WMoRhPt (Pmmm)

The starting structure is a calculated one from the Alexandria database (agm005191555).

The geometry is from r2SCAN (our DFT code, 500 eV cutoff) under symmetry constraints. Values from the hybrid HSE06 (our DFT code) follow a separate relaxation.

Computing times, on virtual CPUs of a shared AMD EPYC server
Method | k-points | One run
r2SCAN (our DFT code) | 9×9×9 | 43 s on 1 CPU
MS2 (GPAW) | 9×9×9 | not given
HSE06 (our DFT code) | 7×7×7 | 38 s on 2 CPUs
PBEsol+DMFT (w2dynamics) | 12×12×12 | not given
One run is the wall time to compute the 4-atom cell from scratch, at fixed geometry with those k-points, plus any analysis of its bands, orbitals and charges, which differs between methods. DMFT's k-points and times are for primitive cells, which can have fewer atoms, and one run covers its bands and all the iterations of its loop.

The plasma energy is the unscreened one, from the bands' slopes on the Fermi surface, which was sampled on a fine grid of its own, and not on the k-mesh. It is not the plasmon's energy, which is shifted by transitions between bands. Among metals that have been measured, Drude fits to optical data mostly come within 10% of such values for simple and noble metals. They are up to about 40% lower for transition metals and their compounds, and lower still for strongly correlated ones. The mean over directions is a root mean square. Spin-orbit coupling can matter with Pt and W: in tests on metals with 5d elements, it lowered the plasma energy by 5% typically and 17% at most. The resistivity is only the part that phonons cause in a perfect, ordered crystal, by the Boltzmann equation with harmonic phonons and no thermal expansion. In tests, half of 74 compounds measured 1.1 to 2 times r2SCAN's value, or 1.2 to 2.1 times PBEsol's, in part from their defects. A quarter measured more, carbides often several times as much, and a few about a third less than was computed. Spin-orbit coupling is left out, and can matter with Pt or W: in tests with Ta, W, Re, Ir and Pt, leaving it out put the resistivity 4 to 36% low. The mean over directions is the inverse of the mean conductivity, and is near a polycrystal's value. HSE06 tends to make a metal's bands too wide and its moments too large, so a GGA is often nearer to measurement.

Formation energy (eV/atom): r2SCAN gives −0.236, HSE06 gives −0.278
Volume per atom (Å³): r2SCAN gives 14.86, HSE06 gives 14.66
Resistivity from phonons at 300 K (mean over directions), in μΩ cm: r2SCAN gives 16.1
Drude plasma energy (mean over directions), in eV: r2SCAN gives 6.33

It has no band gap in r2SCAN. It has none in HSE06 either. GAM in the program VASP disagrees on the formation energy, giving −0.112 eV/atom. Dynamical mean-field theory (PBEsol+DMFT in w2dynamics; U = 3.2 eV and J = 0.53 eV on Mo d; U = 4.5 eV and J = 0.67 eV on Rh d) describes the paramagnet at 600 K. Such results depend on U and J. The paramagnet is a Fermi liquid. It has a mass enhancement of 1.1 and no large unscreened d moment.

At 0 K, r2SCAN finds no imaginary vibration in a supercell of 192 atoms.

The crystal is orthorhombic (Pmmm). Its primitive cell in extended XYZ format, in Å:
4
Lattice="3.8396 0 0 0 3.8442 0 0 0 4.0272" pbc="T T T"
Mo 1.92 1.922 0
Rh 1.92 0 2.014
W 0 0 0
Pt 0 1.922 2.014